Relaxed structures: Au2CuSn

In Au2CuSn, every Sn atom was replaced by Ga, In or Bi. Each began in the structure of Au2CuSn, and the atoms and the lattice relaxed within its symmetry.

Au2CuSn (Fm-3m), unstable to distortion according to a learned potential, relaxed in WC (SIESTA):
{"group": "Fm-3m", "cell": {"a": 6.522}, "sites": [["Au", "8c", 0.25, 0.25, 0.25], ["Cu", "4a", 0, 0, 0], ["Sn", "4b", 0, 0, 0.5]]}

Au2CuGa (Fm-3m), unstable to distortion according to a learned potential, relaxed in PBEsol (VASP):
{"group": "Fm-3m", "cell": {"a": 6.225}, "sites": [["Au", "8c", 0.25, 0.25, 0.25], ["Cu", "4a", 0, 0, 0], ["Ga", "4b", 0, 0, 0.5]]}

Au2CuBi (Fm-3m), unstable to distortion according to a learned potential, relaxed in PBEsol (VASP):
{"group": "Fm-3m", "cell": {"a": 6.707}, "sites": [["Au", "8c", 0.25, 0.25, 0.25], ["Bi", "4b", 0, 0, 0.5], ["Cu", "4a", 0, 0, 0]]}

Au2CuBi (Fm-3m), unstable to distortion according to a learned potential, relaxed in WC (SIESTA):
{"group": "Fm-3m", "cell": {"a": 6.695}, "sites": [["Au", "8c", 0.25, 0.25, 0.25], ["Bi", "4b", 0, 0, 0.5], ["Cu", "4a", 0, 0, 0]]}

Au2CuGa (Fm-3m), held on the lattice of Au2CuSn, relaxed in r2SCAN (VASP):
{"group": "Fm-3m", "cell": {"a": 6.572}, "sites": [["Au", "8c", 0.25, 0.25, 0.25], ["Cu", "4a", 0, 0, 0], ["Ga", "4b", 0, 0, 0.5]]}

Au2CuGa (Fm-3m), held on the lattice of Au2CuSn, relaxed in PBEsol (VASP):
{"group": "Fm-3m", "cell": {"a": 6.514}, "sites": [["Au", "8c", 0.25, 0.25, 0.25], ["Cu", "4a", 0, 0, 0], ["Ga", "4b", 0, 0, 0.5]]}
